Relaxed structures: AlP

Biaxial strain was applied to AlP in the (110) plane. Positive strain is tensile. The atoms and the rest of the lattice relaxed, so that the only stress is the imposed one.

AlP (F-43m), -0.8% biaxial strain in the (110) plane, relaxed in PBE (VASP):
{"group": "Imm2", "cell": {"a": 3.862, "b": 3.913, "c": 5.461}, "sites": [["Al", "2a", 0, 0, 0.999], ["P", "2b", 0, 0.5, 0.751]]}

AlP (F-43m), +0.8% biaxial strain in the (110) plane, relaxed in PBE (VASP):
{"group": "Imm2", "cell": {"a": 3.875, "b": 3.924, "c": 5.55}, "sites": [["Al", "2a", 0, 0, 0.0009], ["P", "2b", 0, 0.5, 0.2491]]}

AlP (F-43m), +1.6% biaxial strain in the (110) plane, relaxed in PBE (VASP):
{"group": "Imm2", "cell": {"a": 3.858, "b": 3.955, "c": 5.594}, "sites": [["Al", "2a", 0, 0, 0.0016], ["P", "2b", 0, 0.5, 0.2484]]}

AlP (F-43m), +1.6% biaxial strain in the (110) plane, other dimensions held, relaxed in PBE (VASP):
{"group": "Imm2", "cell": {"a": 3.893, "b": 3.955, "c": 5.594}, "sites": [["Al", "2a", 0, 0, 0.001], ["P", "2b", 0, 0.5, 0.249]]}
